Orthorhombic Au2Ag2SnBi from first principles

Au2Ag2SnBi was modelled from Au2Cu2SnBi (I4mm; itself made from CuAuSn by substitution) by rearranging the Sn and Bi atoms into a pattern of space group Cmcm, then replacing Cu by Ag.

Method
Structure relaxed by r2SCAN in the program VASP. Relaxed separately: PBEsol (VASP) and the machine-learned potential PET-OMat-S.

Computing times, on virtual CPUs of a shared AMD EPYC server
Method | k-points | One run
r2SCAN (VASP) | 6×6×6 | not given
r2SCAN (GPAW) | 6×6×6 | 12 min on 8 CPUs
PBEsol (VASP) | 6×6×6 | not given
MS0 (VASP) | 6×6×6 | not given
PET-OMat-S | n/a | under 1 s on 1 CPU
One run is the wall time to compute the 12-atom cell from scratch, at fixed geometry with those k-points, plus any analysis of its bands, orbitals and charges, which differs between methods.

The density of states is a broadened average over interpolated bands, and can be 20% or more from the value at the Fermi level itself.

Structure
The crystal is orthorhombic (Cmcm). Its primitive cell in fractional coordinates:
a, b, c = 5.948, 5.9, 7.847 Å; α, β, γ = 112.08°, 90°, 90°
Ag 0.25 0.2478 0.9956
Ag 0.75 0.7478 0.9956
Ag 0.75 0.2478 0.9956
Ag 0.25 0.7478 0.9956
Sn 0 0.3314 0.6629
Sn 0.5 0.1641 0.3283
Bi 0.5 0.8263 0.6526
Bi 0 0.6693 0.3386
Au 0.5 0.3577 0.7153
Au 0 0.8664 0.7328
Au 0 0.1379 0.2758
Au 0.5 0.6292 0.2583

Properties
Formation energy (eV/atom): r2SCAN gives −0.026, PBEsol gives −0.077, PET-OMat-S gives −0.073
Volume per atom (Å³): r2SCAN gives 21.27, PBEsol gives 20.60, PET-OMat-S gives 21.95
Bulk modulus (GPa): PET-OMat-S gives 77
Density of states within 0.4 eV of E_F (states/eV per atom): r2SCAN gives 0.34, PBEsol gives 0.35

It has no band gap in r2SCAN.

Stability
At 0 K, PET-OMat-S finds no imaginary vibration in a supercell of 48 atoms.